Relaxed structures: TiPtSe4

In TiPtSe4, every Se atom was replaced by S or Te. Each began in the structure of TiPtSe4, and the atoms and the lattice relaxed within its symmetry.

TiPtSe4 (P-3m1), relaxed in r2SCAN+D3(BJ) (our DFT code):
{"group": "P-3m1", "cell": {"a": 3.639, "c": 11.389}, "sites": [["Pt", "1a", 0, 0, 0], ["Se", "2d", "1/3", "2/3", 0.118], ["Se", "2d", "1/3", "2/3", 0.6298], ["Ti", "1b", 0, 0, 0.5]]}

TiPtSe4 (P-3m1), relaxed in rVV10 (our DFT code):
{"group": "P-3m1", "cell": {"a": 3.712, "c": 11.324}, "sites": [["Pt", "1a", 0, 0, 0], ["Se", "2d", "1/3", "2/3", 0.1213], ["Se", "2d", "1/3", "2/3", 0.6322], ["Ti", "1b", 0, 0, 0.5]]}

TiPtSe4 (P-3m1), relaxed in LDA (GPAW):
{"group": "P-3m1", "cell": {"a": 3.602, "c": 10.671}, "sites": [["Pt", "1a", 0, 0, 0], ["Se", "2d", "1/3", "2/3", 0.1248], ["Se", "2d", "1/3", "2/3", 0.6381], ["Ti", "1b", 0, 0, 0.5]]}

TiPtSe4 (P-3m1), relaxed in r2SCAN+D3(BJ)-ATM (our DFT code):
{"group": "P-3m1", "cell": {"a": 3.643, "c": 11.539}, "sites": [["Pt", "1a", 0, 0, 0], ["Se", "2d", "1/3", "2/3", 0.1165], ["Se", "2d", "1/3", "2/3", 0.6282], ["Ti", "1b", 0, 0, 0.5]]}

TiPtSe4 (P-3m1), relaxed in HSE06+D3(BJ) (our DFT code):
{"group": "P-3m1", "cell": {"a": 3.596, "c": 10.858}, "sites": [["Pt", "1a", 0, 0, 0], ["Se", "2d", "1/3", "2/3", 0.1229], ["Se", "2d", "1/3", "2/3", 0.6358], ["Ti", "1b", 0, 0, 0.5]]}

TiPtSe4 (P-3m1), relaxed in optB88-vdW (CP2K):
{"group": "P-3m1", "cell": {"a": 3.69, "c": 11.572}, "sites": [["Pt", "1a", 0, 0, 0], ["Se", "2d", "1/3", "2/3", 0.1191], ["Se", "2d", "1/3", "2/3", 0.6292], ["Ti", "1b", 0, 0, 0.5]]}

TiPtS4 (P-3m1), relaxed in rVV10 (our DFT code):
{"group": "P-3m1", "cell": {"a": 3.537, "c": 10.903}, "sites": [["Pt", "1a", 0, 0, 0], ["S", "2d", "1/3", "2/3", 0.1182], ["S", "2d", "1/3", "2/3", 0.6271], ["Ti", "1b", 0, 0, 0.5]]}

TiPtS4 (P-3m1), relaxed in LDA (GPAW):
{"group": "P-3m1", "cell": {"a": 3.444, "c": 10.171}, "sites": [["Pt", "1a", 0, 0, 0], ["S", "2d", "1/3", "2/3", 0.1229], ["S", "2d", "1/3", "2/3", 0.6352], ["Ti", "1b", 0, 0, 0.5]]}

TiPtS4 (P-3m1), relaxed in r2SCAN+D3(BJ)-ATM (our DFT code):
{"group": "P-3m1", "cell": {"a": 3.483, "c": 11.091}, "sites": [["Pt", "1a", 0, 0, 0], ["S", "2d", "1/3", "2/3", 0.114], ["S", "2d", "1/3", "2/3", 0.624], ["Ti", "1b", 0, 0, 0.5]]}

TiPtS4 (P-3m1), relaxed in HSE06+D3(BJ) (our DFT code):
{"group": "P-3m1", "cell": {"a": 3.442, "c": 10.523}, "sites": [["Pt", "1a", 0, 0, 0], ["S", "2d", "1/3", "2/3", 0.1192], ["S", "2d", "1/3", "2/3", 0.6302], ["Ti", "1b", 0, 0, 0.5]]}

TiPtS4 (P-3m1), relaxed in optB88-vdW (CP2K):
{"group": "P-3m1", "cell": {"a": 3.513, "c": 10.991}, "sites": [["Pt", "1a", 0, 0, 0], ["S", "2d", "1/3", "2/3", 0.1177], ["S", "2d", "1/3", "2/3", 0.6261], ["Ti", "1b", 0, 0, 0.5]]}

TiPtTe4 (P-3m1), relaxed in LDA (GPAW):
{"group": "P-3m1", "cell": {"a": 3.873, "c": 11.348}, "sites": [["Pt", "1a", 0, 0, 0], ["Te", "2d", "1/3", "2/3", 0.1231], ["Te", "2d", "1/3", "2/3", 0.6421], ["Ti", "1b", 0, 0, 0.5]]}

TiPtTe4 (P-3m1), relaxed in r2SCAN+D3(BJ)-ATM (our DFT code):
{"group": "P-3m1", "cell": {"a": 3.936, "c": 11.977}, "sites": [["Pt", "1a", 0, 0, 0], ["Te", "2d", "1/3", "2/3", 0.1175], ["Te", "2d", "1/3", "2/3", 0.6357], ["Ti", "1b", 0, 0, 0.5]]}

TiPtS4 (P-3m1), held on the lattice of TiPtSe4, relaxed in r2SCAN+D3(BJ) (our DFT code):
{"group": "P-3m1", "cell": {"a": 3.639, "c": 11.389}, "sites": [["Pt", "1a", 0, 0, 0], ["S", "2d", "1/3", "2/3", 0.1042], ["S", "2d", "1/3", "2/3", 0.6154], ["Ti", "1b", 0, 0, 0.5]]}

TiPtS4 (P-3m1), held on the lattice of TiPtSe4, relaxed in rVV10 (our DFT code):
{"group": "P-3m1", "cell": {"a": 3.712, "c": 11.32}, "sites": [["Pt", "1a", 0, 0, 0], ["S", "2d", "1/3", "2/3", 0.1068], ["S", "2d", "1/3", "2/3", 0.6165], ["Ti", "1b", 0, 0, 0.5]]}

TiPtS4 (P-3m1), held on the lattice of TiPtSe4, relaxed in LDA (GPAW):
{"group": "P-3m1", "cell": {"a": 3.602, "c": 10.671}, "sites": [["Pt", "1a", 0, 0, 0], ["S", "2d", "1/3", "2/3", 0.1094], ["S", "2d", "1/3", "2/3", 0.6225], ["Ti", "1b", 0, 0, 0.5]]}

TiPtS4 (P-3m1), held on the lattice of TiPtSe4, relaxed in r2SCAN+D3(BJ)-ATM (our DFT code):
{"group": "P-3m1", "cell": {"a": 3.643, "c": 11.541}, "sites": [["Pt", "1a", 0, 0, 0], ["S", "2d", "1/3", "2/3", 0.1027], ["S", "2d", "1/3", "2/3", 0.6139], ["Ti", "1b", 0, 0, 0.5]]}

TiPtS4 (P-3m1), held on the lattice of TiPtSe4, relaxed in HSE06+D3(BJ) (our DFT code):
{"group": "P-3m1", "cell": {"a": 3.596, "c": 10.859}, "sites": [["Pt", "1a", 0, 0, 0], ["S", "2d", "1/3", "2/3", 0.1087], ["S", "2d", "1/3", "2/3", 0.6211], ["Ti", "1b", 0, 0, 0.5]]}

TiPtS4 (P-3m1), held on the lattice of TiPtSe4, relaxed in optB88-vdW (CP2K):
{"group": "P-3m1", "cell": {"a": 3.69, "c": 11.573}, "sites": [["Pt", "1a", 0, 0, 0], ["S", "2d", "1/3", "2/3", 0.1048], ["S", "2d", "1/3", "2/3", 0.614], ["Ti", "1b", 0, 0, 0.5]]}
